Crystal record: YPdAs (F-43m)

This crystal was built from YPdSb (F-43m) by replacing Sb by As.

VASP relaxed the cell in r2SCAN, with PBE PAW potentials (As, Y_sv, Pd), a 450 eV cutoff, Gaussian smearing of 0.02 eV. A copy was also relaxed with the hybrid HSE06 (VASP).

Computing times, on virtual CPUs of a shared Intel Xeon server
Method | k-points | One run
r2SCAN (VASP) | 7×7×7 | not given
TM (VASP) | 7×7×7 | not given
rSCAN (GPAW) | 7×7×7 | 36 s on 2 CPUs
M06 (VASP) | 4×4×4 | not given
HSE06 (VASP) | 4×4×4 | not given
One run is the wall time to compute the 3-atom cell from scratch, at fixed geometry with those k-points, plus any analysis of its bands, orbitals and charges, which differs between methods. Semilocal runs correct the energies, forces and stresses of HSE06 (VASP) for a coarse k-mesh, and a single run's time leaves them out.

A mobility here is the drift mobility that phonons alone allow, with no impurities, defects or alloy disorder; a Hall mobility can be 0.6 to 2 times that. It is from the Boltzmann equation at the r2SCAN geometry, with bands fitted to a separate HSE06 run and spin–orbit coupling added. The phonons and couplings are PBEsol's, as the program for them takes no meta-GGA. The phonons are adjusted to match the speeds of sound and zone-centre vibrations of r2SCAN (VASP), and PBEsol's permittivity is lowered by a rule tuned to measured ones. In tests with r2SCAN the mobility was 0.7 to 1.2 times the highest measured one for the purest crystals (Si, Ge, GaAs and InP). Across 33 crystals this ratio was typically 1.3, as it was with PBEsol, and between 0.8 and 5 in four cases out of five. A change of under about 10% can be numerical. For electrons, two kinds of valley lie so close in energy that HSE06's usual error could change the mobility greatly. The HSE06 k-mesh is coarse, which can put its gap about 0.1 eV off. A review of the runs doubts the band gap from LDA (ABINIT), as the result may owe much to the strain of another method's geometry.

The crystal is cubic (F-43m). Its primitive cell in fractional coordinates:
a, b, c = 4.489, 4.489, 4.489 Å; α, β, γ = 60°, 60°, 60°
Y 0 0 0
Pd 0.75 0.75 0.75
As 0.5 0.5 0.5

Property | r2SCAN | HSE06
Band gap (eV) | 0.53 | 0.82
Formation energy (eV/atom) | −1.229 | −1.346
Volume per atom (Å³) | 21.33 | 21.15
Electron mobility at 300 K (mean over directions), in cm²/(V s) | 97.7 | n/a

In r2SCAN the gap is direct; the valence edge is mainly Y d and Pd p; the conduction edge is mainly As s, Pd s and Y s. M06 typically makes a semiconductor's gap 0.5 eV too wide. The hybrid M06 in the program VASP disagrees on the band gap, giving 1.45 eV. LDA in the program ABINIT disagrees on the band gap, giving 0.04 eV.

At 0 K, r2SCAN finds no imaginary vibration at the zone centre.